Relaxed structures: Zn2SiO4

In Zn2SiO4, one Zn atom in 12 (site 2 of 2) was replaced by Mg, Ga or Sb. All runs used one cell of 42 atoms, in which the atoms and the lattice relaxed.

Zn2SiO4 (R-3), relaxed in r2SCAN+rVV10:
{"group": "R-3", "cell": {"a": 13.9, "c": 9.269}, "sites": [["O", "18f", 0.0041, 0.3226, 0.7488], ["O", "18f", 0.0777, 0.2058, 0.8965], ["O", "18f", 0.0832, 0.2087, 0.6066], ["O", "18f", 0.1057, 0.2158, 0.2505], ["Si", "18f", 0.0164, 0.212, 0.7503], ["Zn", "18f", 0.0184, 0.2098, 0.0845], ["Zn", "18f", 0.023, 0.2151, 0.4186]]}

Mg substituting for Zn (site 2 of 2) in Zn2SiO4 (R-3), 1 in 12, relaxed in r2SCAN:
42
Lattice="6.9702 4.018 3.1025 -6.9728 4.0289 3.0942 0.0081 -8.0464 3.0977" pbc="T T T"
Si 1.254 -2.556 2.321
O -2.237 -1.336 2.321
O 2.262 -1.265 2.33
Si -2.835 0.19 2.315
Si 1.586 2.368 2.328
O -0.03 2.606 2.324
O 0.298 -2.533 3.654
O -2.323 0.991 3.652
O 2.037 1.52 3.656
Mg -1.213 -5.515 3.885
O -2.508 -4.079 3.862
Zn -1.664 -2.322 3.887
Zn 2.842 -0.272 3.891
O 4.783 -0.148 3.856
Zn 5.391 1.694 3.885
Zn -1.174 2.59 3.891
Zn -4.176 3.824 3.884
O -2.272 4.201 3.86
O 1.977 -6.488 4.062
O -6.612 1.542 4.056
O 4.656 4.954 4.07
O -4.647 -4.938 5.233
O 6.608 -1.544 5.239
O -1.973 6.493 5.234
O 2.283 -4.198 5.437
Zn 4.183 -3.819 5.421
Zn 1.188 -2.588 5.404
Zn -5.394 -1.696 5.406
O -4.774 0.143 5.427
Zn -2.832 0.27 5.403
Zn 1.659 2.321 5.404
O 2.51 4.071 5.43
Zn 1.219 5.519 5.412
O -2.019 -1.52 5.639
O 2.323 -0.984 5.642
O -0.296 2.508 5.634
O 0.043 -2.602 6.97
Si -1.578 -2.364 6.973
Si 2.839 -0.182 6.977
O -2.263 1.264 6.967
O 2.238 1.341 6.971
Si -1.245 2.549 6.969

Mg substituting for Zn (site 2 of 2) in Zn2SiO4 (R-3), 1 in 12, relaxed in PBEsol:
42
Lattice="6.9785 4.0184 3.102 -6.9839 4.0366 3.0902 0.0131 -8.0554 3.0966" pbc="T T T"
Si 1.256 -2.562 2.321
O -2.233 -1.339 2.317
O 2.263 -1.261 2.327
Si -2.839 0.192 2.313
Si 1.593 2.369 2.33
O -0.031 2.606 2.327
O 0.293 -2.543 3.659
O -2.323 0.997 3.655
O 2.049 1.514 3.661
O 4.785 -0.149 3.849
Mg -1.211 -5.51 3.884
O -2.509 -4.071 3.854
Zn -1.666 -2.318 3.885
Zn 2.846 -0.28 3.89
Zn 5.398 1.689 3.883
Zn -1.174 2.594 3.888
Zn -4.181 3.832 3.879
O -2.276 4.2 3.85
O -6.627 1.539 4.045
O 1.989 -6.499 4.055
O 4.66 4.964 4.062
O -4.649 -4.949 5.236
O 6.626 -1.541 5.239
O -1.984 6.503 5.237
O 2.293 -4.197 5.438
Zn 4.193 -3.826 5.421
Zn 1.189 -2.595 5.402
Zn -5.4 -1.691 5.403
O -4.771 0.143 5.426
Zn -2.832 0.275 5.4
Zn 1.662 2.317 5.399
O 2.506 4.067 5.431
Zn 1.222 5.519 5.409
O -2.019 -1.513 5.63
O 2.322 -0.993 5.632
O -0.291 2.51 5.62
O 0.051 -2.603 6.969
Si -1.577 -2.365 6.968
Si 2.839 -0.185 6.973
O -2.263 1.259 6.965
O 2.227 1.343 6.97
Si -1.243 2.553 6.961

Mg substituting for Zn (site 2 of 2) in Zn2SiO4 (R-3), 1 in 12, relaxed in r2SCAN+rVV10:
42
Lattice="6.9487 4.0064 3.0969 -6.9507 4.0166 3.088 0.0078 -8.0221 3.0913" pbc="T T T"
Si 1.242 -2.556 2.317
O -2.236 -1.327 2.321
O 2.252 -1.269 2.33
Si -2.828 0.2 2.311
Si 1.593 2.359 2.325
O -0.022 2.602 2.324
O 0.286 -2.537 3.649
O -2.318 1.001 3.647
O 2.046 1.513 3.651
O 4.771 -0.139 3.849
Mg -1.193 -5.495 3.879
O -2.495 -4.074 3.855
Zn -1.669 -2.315 3.882
Zn 2.837 -0.28 3.885
Zn 5.362 1.701 3.878
Zn -1.164 2.59 3.885
Zn -4.169 3.796 3.877
O -2.273 4.187 3.855
O -6.602 1.537 4.048
O 1.977 -6.476 4.054
O 4.649 4.948 4.062
O -4.639 -4.93 5.223
O 6.597 -1.538 5.229
O -1.973 6.482 5.224
O 2.284 -4.182 5.425
Zn 4.176 -3.79 5.409
Zn 1.178 -2.587 5.392
Zn -5.365 -1.703 5.394
O -4.761 0.135 5.415
Zn -2.826 0.278 5.391
Zn 1.665 2.314 5.391
O 2.498 4.066 5.418
Zn 1.198 5.499 5.401
O -2.027 -1.512 5.626
O 2.317 -0.994 5.629
O -0.283 2.511 5.621
O -2.253 1.268 6.948
O 0.035 -2.598 6.952
Si -1.584 -2.354 6.959
Si 2.832 -0.192 6.963
O 2.239 1.333 6.953
Si -1.232 2.549 6.954

Ga substituting for Zn (site 2 of 2) in Zn2SiO4 (R-3), 1 in 12, relaxed in r2SCAN:
42
Lattice="6.9535 4.0507 3.0984 -6.9619 4.0468 3.1226 -0.0076 -8.0844 3.0934" pbc="T T T"
Si 1.257 -2.571 2.315
O -2.196 -1.311 2.306
O 2.264 -1.279 2.33
Si -2.804 0.204 2.337
Si 1.545 2.375 2.304
O -0.109 2.628 2.254
O 0.3 -2.554 3.648
O -2.288 1.009 3.661
O 1.91 1.53 3.654
Ga -1.261 -5.552 3.879
O -2.467 -4.136 3.881
Zn -1.641 -2.293 3.889
Zn 2.779 -0.243 3.887
O 4.738 -0.131 3.904
Zn 5.385 1.707 3.869
Zn -4.177 3.837 3.917
O -2.272 4.229 3.882
Zn -1.176 2.623 3.958
O 1.919 -6.534 4.051
O -6.596 1.536 4.075
O 4.673 5.029 4.058
O -4.627 -4.971 5.249
O -1.986 6.524 5.249
O 6.543 -1.544 5.313
O 2.218 -4.232 5.438
Zn 4.121 -3.864 5.386
Zn 1.168 -2.576 5.41
Zn -5.349 -1.703 5.416
O -4.764 0.139 5.438
Zn -2.815 0.279 5.418
Zn 1.664 2.363 5.421
O 2.53 4.115 5.405
Zn 1.217 5.557 5.427
O -2.044 -1.534 5.646
O 2.325 -0.986 5.654
O -0.296 2.559 5.722
O 0.025 -2.61 6.979
Si -1.595 -2.372 6.983
Si 2.821 -0.188 6.988
O -2.274 1.277 7.004
O 2.29 1.359 6.98
Si -1.293 2.581 7.018

Ga substituting for Zn (site 2 of 2) in Zn2SiO4 (R-3), 1 in 12, relaxed in PBEsol:
42
Lattice="6.964 4.0546 3.0954 -6.9735 4.0535 3.1181 -0.0057 -8.0957 3.0907" pbc="T T T"
Si 1.259 -2.576 2.313
O -2.194 -1.318 2.302
O 2.268 -1.276 2.326
Si -2.809 0.203 2.336
Si 1.551 2.376 2.305
O -0.111 2.631 2.259
O 0.296 -2.559 3.651
O -2.286 1.013 3.664
O 1.919 1.523 3.658
Ga -1.264 -5.553 3.875
O -2.469 -4.128 3.874
Zn -1.642 -2.293 3.886
Zn 2.786 -0.248 3.883
O 4.741 -0.129 3.895
Zn 5.394 1.705 3.865
Zn -4.182 3.845 3.911
O -2.278 4.231 3.873
O 1.925 -6.548 4.042
Zn -1.181 2.63 3.951
O 4.678 5.036 4.046
O -6.612 1.535 4.063
O -1.994 6.538 5.25
O -4.633 -4.986 5.251
O 6.564 -1.546 5.307
O 2.226 -4.232 5.435
Zn 4.128 -3.87 5.381
Zn 1.169 -2.584 5.405
Zn -5.358 -1.699 5.413
O -4.764 0.137 5.433
Zn -2.82 0.282 5.411
Zn 1.667 2.362 5.415
O 2.528 4.114 5.403
Zn 1.223 5.559 5.422
O -2.044 -1.527 5.633
O 2.323 -0.992 5.641
O -0.292 2.558 5.702
O 0.032 -2.614 6.975
Si -1.596 -2.373 6.976
Si 2.822 -0.189 6.981
O -2.279 1.274 6.996
O 2.281 1.363 6.976
Si -1.293 2.585 7.004

Ga substituting for Zn (site 2 of 2) in Zn2SiO4 (R-3), 1 in 12, relaxed in r2SCAN+rVV10:
42
Lattice="6.9266 4.0391 3.0923 -6.9362 4.0368 3.117 -0.0068 -8.0619 3.0864" pbc="T T T"
Si 1.246 -2.575 2.311
O -2.192 -1.302 2.304
O 2.253 -1.286 2.332
Si -2.794 0.214 2.332
Si 1.549 2.367 2.301
O -0.102 2.628 2.254
O 0.288 -2.565 3.642
O 1.912 1.522 3.649
O -2.28 1.02 3.654
Ga -1.242 -5.531 3.871
O -2.452 -4.126 3.876
Zn -1.646 -2.284 3.883
Zn 2.768 -0.249 3.881
O 4.72 -0.123 3.9
Zn 5.353 1.713 3.862
Zn -4.172 3.811 3.912
O -2.275 4.214 3.876
O 1.917 -6.523 4.043
Zn -1.164 2.626 3.952
O 4.661 5.022 4.048
O -6.58 1.528 4.067
O -4.615 -4.964 5.238
O -1.988 6.512 5.238
O 6.53 -1.536 5.301
O 2.219 -4.218 5.426
Zn 4.113 -3.838 5.374
Zn 1.158 -2.575 5.397
Zn -5.316 -1.71 5.404
O -4.745 0.13 5.425
Zn -2.803 0.289 5.404
Zn 1.667 2.357 5.409
O 2.515 4.111 5.392
Zn 1.196 5.538 5.416
O -2.053 -1.527 5.632
O 2.32 -0.997 5.641
O -0.284 2.569 5.709
O 0.017 -2.609 6.96
Si -1.602 -2.364 6.968
Si 2.812 -0.196 6.973
O -2.262 1.282 6.985
O 2.289 1.352 6.961
Si -1.28 2.585 7.003

Sb substituting for Zn (site 2 of 2) in Zn2SiO4 (R-3), 1 in 12, spin-polarized, relaxed in r2SCAN:
42
Lattice="7.0398 3.8719 3.2164 -7.074 4.1015 2.9927 0.1818 -8.0034 3.1443" pbc="T T T"
Si 1.314 -2.541 2.319
O 2.391 -1.311 2.321
O -2.18 -1.188 2.261
Si -2.897 0.277 2.303
Si 1.803 2.181 2.448
O 0.223 1.996 2.762
O -2.538 -3.822 3.612
O 0.378 -2.415 3.671
O -2.47 1.021 3.687
O 2.556 1.476 3.725
Zn -4.181 3.837 3.745
Zn -1.566 -2.088 3.855
Zn 3.085 -0.419 3.903
O 5.022 -0.258 3.963
Zn 5.486 1.617 3.964
O -6.658 1.659 3.953
Zn -1.231 2.577 3.959
O -2.296 4.244 3.959
O 2.287 -6.491 4.129
O 4.695 4.971 4.171
Sb -1.008 -5.165 4.309
O -4.508 -4.853 5.137
O -1.931 6.581 5.226
O 6.673 -1.969 5.316
Zn 1.321 -2.645 5.397
Zn -5.53 -1.689 5.43
O -4.909 0.167 5.371
Zn -2.965 0.217 5.414
Zn 1.699 2.19 5.385
O 2.53 3.983 5.413
Zn 1.209 5.424 5.397
O 2.439 -4.241 5.534
Zn 4.37 -3.826 5.544
O -0.254 2.39 5.637
O -1.913 -1.471 5.674
O 2.413 -1.028 5.652
O -2.401 1.292 6.909
O 0.192 -2.576 6.987
Si -1.424 -2.282 7.021
Si 2.884 -0.189 6.972
O 2.216 1.293 7.032
Si -1.224 2.441 6.953

Sb substituting for Zn (site 2 of 2) in Zn2SiO4 (R-3), 1 in 12, spin-polarized, relaxed in PBEsol:
42
Lattice="7.0506 3.8919 3.2068 -7.0773 4.1086 2.9844 0.1739 -8.0366 3.143" pbc="T T T"
Si 1.315 -2.561 2.317
O 2.38 -1.309 2.318
O -2.172 -1.203 2.257
Si -2.889 0.272 2.294
Si 1.807 2.2 2.439
O 0.212 2.026 2.729
O -2.559 -3.822 3.596
O 0.368 -2.452 3.673
O -2.452 1.023 3.681
O 2.541 1.482 3.73
Zn -4.178 3.843 3.737
Zn -1.575 -2.107 3.85
Zn 3.063 -0.413 3.899
O 4.999 -0.252 3.939
O -6.67 1.632 3.94
O -2.285 4.239 3.907
Zn 5.493 1.615 3.956
Zn -1.222 2.577 3.952
O 2.297 -6.519 4.119
O 4.709 4.976 4.139
Sb -1.024 -5.18 4.29
O -4.523 -4.887 5.139
O -1.939 6.582 5.218
O 6.681 -1.919 5.335
Zn 1.32 -2.664 5.391
Zn -5.526 -1.686 5.432
O -4.887 0.159 5.364
Zn -2.946 0.22 5.403
Zn 1.71 2.209 5.386
O 2.538 3.996 5.406
Zn 1.224 5.439 5.385
O 2.443 -4.252 5.525
Zn 4.372 -3.858 5.533
O 2.398 -1.038 5.635
O -0.244 2.406 5.626
O -1.909 -1.472 5.657
O -2.383 1.282 6.908
Si -1.226 2.46 6.942
O 0.199 -2.596 6.98
Si -1.425 -2.305 7.001
Si 2.87 -0.191 6.961
O 2.182 1.291 7.028

Sb substituting for Zn (site 2 of 2) in Zn2SiO4 (R-3), 1 in 12, spin-polarized, relaxed in r2SCAN+rVV10:
42
Lattice="7.012 3.8374 3.213 -7.0527 4.0809 2.985 0.1909 -7.9489 3.1395" pbc="T T T"
Si 1.299 -2.525 2.314
O 2.388 -1.31 2.324
O -2.174 -1.154 2.263
Si -2.901 0.304 2.304
Si 1.801 2.14 2.445
O 0.224 1.909 2.76
O -2.495 -3.81 3.596
O 0.364 -2.397 3.664
O -2.49 1.054 3.686
O 2.578 1.457 3.719
Zn -4.161 3.789 3.734
Zn -1.573 -2.058 3.85
Zn 3.104 -0.439 3.896
O -6.646 1.675 3.942
Zn -1.209 2.572 3.946
O 5.034 -0.247 3.969
Zn 5.453 1.63 3.958
O -2.293 4.218 3.977
O 2.307 -6.461 4.118
O 4.663 4.971 4.175
Sb -0.955 -5.12 4.3
O -4.469 -4.832 5.124
O -1.935 6.571 5.217
O 6.659 -2.01 5.302
Zn 1.304 -2.631 5.382
Zn -5.502 -1.703 5.418
O -4.913 0.158 5.353
Zn -2.976 0.228 5.403
Zn 1.704 2.155 5.371
O 2.503 3.955 5.398
Zn 1.179 5.381 5.387
O 2.417 -4.22 5.53
Zn 4.34 -3.772 5.546
O 2.424 -1.042 5.638
O -0.242 2.364 5.623
O -1.922 -1.449 5.664
O -2.421 1.307 6.891
Si -1.212 2.422 6.938
O 0.188 -2.544 6.972
Si -1.427 -2.249 7.014
Si 2.899 -0.208 6.957
O 2.24 1.277 7.017
